Magnetic moments of CaCdCr4O8 (Pmmn)

The starting structure is that of CaNi2O4 (P2/c), with Ni replaced by Cr, and the Ca on one of its sites replaced by Cd.

VASP relaxed the atoms and the lattice in PBE+U, with PBE PAW potentials (O, Ca_pv, Cr_pv, Cd), a 520 eV cutoff, Gaussian smearing of 0.05 eV, U = 3.7 eV on Cr d and 4×5×4 k-points along the computed cell's own vectors. r2SCAN was run once at that geometry, with no U, from the same starting spins. Its potential for Cr has the 3p shell in the core. The spins are collinear and spin–orbit coupling is left out, so no moment has an orbital part. An atom's moment is the part within a sphere round it, so the atoms' moments needn't add up to the cell's. In a test, such moments on V to Ni lay typically 0.2 to 0.4 μB from measured ordered moments. In a test, a search of spin orders like the one below ended with antiparallel spins for three in four known antiferromagnets, and with parallel ones for seven in eight ferromagnets.

Computing times, on virtual CPUs of a shared Intel Xeon server
Method | k-points | Work | Runs | Total CPU time
PBE+U (VASP) | 4×5×4 | 1 cell of 28 atoms, relaxed | 7 | 7.4 h
r2SCAN (VASP) | 4×5×4 | 1 cell of 28 atoms, fixed geometry | 1 | 1.9 h
A total includes any relaxation, mostly from another method's geometry, and further runs for band edges, spin states, other properties or references, whose cells and meshes can differ.

The PBE+U formation energy is against the pure elements, each relaxed by the same method but with no U on Cr. It includes the fitted corrections of Wang et al. (2021) that the Materials Project uses: −0.687 eV for each O and −1.999 eV for each Cr. In a test on known compounds, such values lay typically 0.05 eV per atom from measured enthalpies, and over 0.18 in one case of ten. It doesn't show whether the crystal is stable against other compounds.

The crystal is orthorhombic (Pmmn). Its 28-atom cell in extended XYZ format, in Å:
28
Lattice="5.981 0 -0.2298 0 5.1353 0 -5.5546 0 11.3305" pbc="T T T"
O -1.111 4.352 10.072
O -1.24 4.352 6.694
O 1.537 0.784 1.029
O 1.667 0.784 4.407
O 4.524 0.923 0.829
O -1.321 0.923 4.606
O -4.098 4.213 10.271
O 1.747 4.213 6.495
O 0.03 3.406 1.119
O 3.173 3.406 4.316
O -2.62 1.729 10.097
O 0.269 1.729 6.669
O 0.396 1.729 9.981
O -2.747 1.729 6.785
O 3.046 3.406 1.004
O 0.157 3.406 4.432
Ca 1.602 4.356 2.718
Ca -1.175 0.779 8.383
Cr -1.072 2.62 11.066
Cr -1.279 2.62 5.7
Cr 1.499 2.515 0.034
Cr 1.705 2.515 5.401
Cr 0 0 0
Cr -2.777 0 5.665
Cr 2.991 0 -0.115
Cr 0.213 0 5.55
Cd -4.166 2.805 8.498
Cd -1.389 2.33 2.833

Spin moments in μB, in the same order of atoms:
PBE+U: 0.01 −0.01 0.01 −0.01 0.01 −0.01 0.01 −0.01 −0.01 0.01 −0.01 0.01 −0.01 0.01 −0.01 0.01 0.00 0.00 2.91 −2.91 2.91 −2.91 −2.92 2.92 −2.92 2.92 0.00 0.00
r2SCAN: 0.00 0.00 0.00 0.00 0.00 0.00 0.00 0.00 0.00 0.00 0.00 0.00 0.00 0.00 0.00 0.00 0.00 0.00 2.84 −2.84 2.84 −2.84 −2.84 2.84 −2.84 2.84 0.00 0.00

Net spin moment of the 28-atom cell: PBE+U gives 0.00 μB, r2SCAN gives 0.00 μB
Formation energy: PBE+U gives −2.389 eV/atom
Volume: PBE+U gives 12.19 Å³ per atom

In PBE+U the state given has antiparallel spins that cancel, and a gap at the computed k-points. Its spins started with sizes of 4 μB on Cr. The crystal was first relaxed from a start with parallel spins, and two other patterns of signs were then tried at that geometry. The lower lay 14 meV per atom of Cr below the first state, so it was relaxed in its turn and is the one given. The first had parallel spins, with a net moment of 24.00 μB for this cell. An order that wasn't tried may lie lower. The relaxation kept the symmetry of the atoms and their starting spins. Any distortions of under 0.02 Å were then averaged out. The crystal started in the space group P2/c and ended in Pmmn. That change may belong to this one state at 0 K, and need not be seen in a sample.